Relaxed structures: MgSe

In MgSe, every Se atom was replaced by O, S or Te. Each began in the structure of MgSe, and the atoms and the lattice relaxed within its symmetry.

MgSe (Fm-3m), relaxed in PBE+D3 (CP2K):
{"group": "Fm-3m", "cell": {"a": 5.467}, "sites": [["Mg", "4a", 0, 0, 0], ["Se", "4b", 0, 0, 0.5]]}

MgS (Fm-3m), relaxed in PBE+D3 (CP2K):
{"group": "Fm-3m", "cell": {"a": 5.195}, "sites": [["Mg", "4a", 0, 0, 0], ["S", "4b", 0, 0, 0.5]]}

MgTe (Fm-3m), relaxed in PBEsol (VASP):
{"group": "Fm-3m", "cell": {"a": 5.906}, "sites": [["Mg", "4a", 0, 0, 0], ["Te", "4b", 0, 0, 0.5]]}

MgTe (Fm-3m), relaxed in PBE+D3 (CP2K):
{"group": "Fm-3m", "cell": {"a": 5.926}, "sites": [["Mg", "4a", 0, 0, 0], ["Te", "4b", 0, 0, 0.5]]}

MgS (Fm-3m), held on the lattice of MgSe, relaxed in PBEsol (VASP):
{"group": "Fm-3m", "cell": {"a": 5.448}, "sites": [["Mg", "4a", 0, 0, 0], ["S", "4b", 0, 0, 0.5]]}

MgS (Fm-3m), held on the lattice of MgSe, relaxed in r2SCAN+D3(BJ) (VASP):
{"group": "Fm-3m", "cell": {"a": 5.427}, "sites": [["Mg", "4a", 0, 0, 0], ["S", "4b", 0, 0, 0.5]]}

MgS (Fm-3m), held on the lattice of MgSe, relaxed in PBE+D3 (CP2K):
{"group": "Fm-3m", "cell": {"a": 5.467}, "sites": [["Mg", "4a", 0, 0, 0], ["S", "4b", 0, 0, 0.5]]}
